Ni7PdSi4 (I-42m)

This crystal was built from Pt2Si (I4/mmm) by replacing 12.5% of the Pt by Pd in an ordered pattern, then replacing Pt by Ni.

Method
PBEsol: plane-wave DFT (our DFT code), gave the structure
HSE12: hybrid DFT (our DFT code), relaxed for itself
PET-OMat-S: machine-learned potential, relaxed for itself
r2SCAN: meta-GGA DFT (our DFT code), relaxed for itself

Computing times, on virtual CPUs of a shared AMD EPYC server
Method | k-points | One run
PBEsol (our DFT code) | 6×6×6 | 42 s on 1 CPU
r2SCAN (our DFT code) | 6×6×6 | 55 s on 1 CPU
mBEEF (VASP) | 6×6×6 | not given
HSE12 (our DFT code) | 6×6×6 | 98 s on 6 CPUs
PET-OMat-S | n/a | 2 s on 1 CPU
One run is the wall time to compute the 12-atom cell from scratch, at fixed geometry with those k-points, plus any analysis of its bands, orbitals and charges, which differs between methods.

The properties listed below are for a state with no moment on Ni. HSE12 tends to make a metal's bands too wide and its moments too large, so a GGA is often nearer to measurement. HSE12 is a refit of the screened hybrid HSE06, with more exact exchange. The density of states is a broadened average over interpolated bands, and can be 20% or more from the value at the Fermi level itself.

Structure
Tetragonal, I-42m (No. 121), with a = 5.196 Å, c = 11.088 Å
Si 8i (0.260, 0.260, 0.3720)
Pd 2b (0, 0, 1/2)
Ni 4d (0, 1/2, 1/4), 2a (0, 0, 0), 4c (0, 1/2, 0), 4e (0, 0, 0.2549)

Properties
Property | Method and value
Formation energy (eV/atom) | PBEsol gives −0.447, PET-OMat-S gives −0.410, r2SCAN gives −0.396
Volume per atom (Å³) | PBEsol gives 12.47, HSE12 gives 12.38, PET-OMat-S gives 12.86, r2SCAN gives 12.57
Bulk modulus (GPa) | PBEsol gives 186, PET-OMat-S gives 160, r2SCAN gives 183
Density of states within 0.4 eV of E_F (states/eV per atom) | PBEsol gives 0.47, HSE12 gives 0.26, r2SCAN gives 0.46
Shear modulus (GPa) | PBEsol gives 56, PET-OMat-S gives 44, r2SCAN gives 59
Debye temperature from elasticity (K) | PBEsol gives 410, PET-OMat-S gives 365, r2SCAN gives 421
Highest phonon at Γ (cm⁻¹) | PBEsol gives 428, PET-OMat-S gives 412, r2SCAN gives 427

It has no band gap in PBEsol, and the states at the Fermi level are mainly Ni d and Si p. It has none in HSE12 either.

Stability
At 0 K, PBEsol finds no imaginary vibration at the zone centre.